Relaxed structures: RuTiAl

Shear strain was applied to RuTiAl between [110] and [001]. The strain is the decrease of the right angle between them, in hundredths of a radian. Only the atoms relaxed in the strained cells.

RuTiAl (I4mm), spin-polarized, relaxed in TM (VASP):
{"group": "I4mm", "cell": {"a": 3.098, "c": 9.109}, "sites": [["Al", "2a", 0, 0, 0.3436], ["Ru", "2a", 0, 0, 0.0004], ["Ti", "2a", 0, 0, 0.6561]]}

RuTiAl (I4mm), +2.25% shear strain between [110] and [001], spin-polarized, relaxed in r2SCAN (our DFT code):
{"group": "Cm", "cell": {"a": 4.383, "b": 4.382, "c": 5.04, "beta": 114.47}, "sites": [["Al", "2a", 0.3447, 0, 0.6895], ["Ru", "2a", 0, 0, 0.0009], ["Ti", "2a", 0.1553, 0.5, 0.3096]]}

RuTiAl (I4mm), +2.25% shear strain between [110] and [001], spin-polarized, relaxed in PBEsol (our DFT code):
{"group": "Cm", "cell": {"a": 4.374, "b": 4.374, "c": 4.987, "beta": 114.72}, "sites": [["Al", "2a", 0.342, 0, 0.6848], ["Ru", "2a", 0.0023, 0, 0.0061], ["Ti", "2a", 0.1557, 0.5, 0.3091]]}

RuTiAl (I4mm), +2.25% shear strain between [110] and [001], spin-polarized, relaxed in TM (VASP):
{"group": "Cm", "cell": {"a": 4.381, "b": 4.381, "c": 5.01, "beta": 114.63}, "sites": [["Al", "2a", 0.3434, 0, 0.6872], ["Ru", "2a", 0.4999, 0.5, 0.0007], ["Ti", "2a", 0.1567, 0.5, 0.3122]]}

RuTiAl (I4mm), +4.5% shear strain between [110] and [001], spin-polarized, relaxed in r2SCAN (our DFT code):
{"group": "Cm", "cell": {"a": 4.383, "b": 4.382, "c": 4.996, "beta": 113.41}, "sites": [["Al", "2a", 0.3446, 0, 0.6896], ["Ru", "2a", 0.4994, 0.5, 0.0006], ["Ti", "2a", 0.156, 0.5, 0.3098]]}

RuTiAl (I4mm), +4.5% shear strain between [110] and [001], spin-polarized, relaxed in PBEsol (our DFT code):
{"group": "Cm", "cell": {"a": 4.375, "b": 4.374, "c": 4.943, "beta": 113.66}, "sites": [["Al", "2a", 0.3412, 0, 0.6844], ["Ru", "2a", 0.0015, 0, 0.0065], ["Ti", "2a", 0.1573, 0.5, 0.3091]]}

RuTiAl (I4mm), +4.5% shear strain between [110] and [001], spin-polarized, relaxed in TM (VASP):
{"group": "Cm", "cell": {"a": 4.382, "b": 4.381, "c": 4.966, "beta": 113.58}, "sites": [["Al", "2a", 0.3432, 0, 0.6871], ["Ru", "2a", 0.4995, 0.5, 0.0006], ["Ti", "2a", 0.1573, 0.5, 0.3123]]}

RuTiAl (I4mm), +6.75% shear strain between [110] and [001], spin-polarized, relaxed in r2SCAN (our DFT code):
{"group": "Cm", "cell": {"a": 4.385, "b": 4.382, "c": 4.952, "beta": 112.35}, "sites": [["Al", "2a", 0.3446, 0, 0.6898], ["Ru", "2a", 0.4986, 0.5, 0.0001], ["Ti", "2a", 0.1567, 0.5, 0.3101]]}

RuTiAl (I4mm), +6.75% shear strain between [110] and [001], spin-polarized, relaxed in PBEsol (our DFT code):
{"group": "Cm", "cell": {"a": 4.377, "b": 4.374, "c": 4.899, "beta": 112.6}, "sites": [["Al", "2a", 0.3402, 0, 0.6834], ["Ru", "2a", 0.0007, 0, 0.0077], ["Ti", "2a", 0.1592, 0.5, 0.3089]]}

RuTiAl (I4mm), +6.75% shear strain between [110] and [001], spin-polarized, relaxed in TM (VASP):
{"group": "Cm", "cell": {"a": 4.383, "b": 4.381, "c": 4.922, "beta": 112.51}, "sites": [["Al", "2a", 0.3429, 0, 0.687], ["Ru", "2a", 0.4989, 0.5, 0.0006], ["Ti", "2a", 0.1582, 0.5, 0.3124]]}
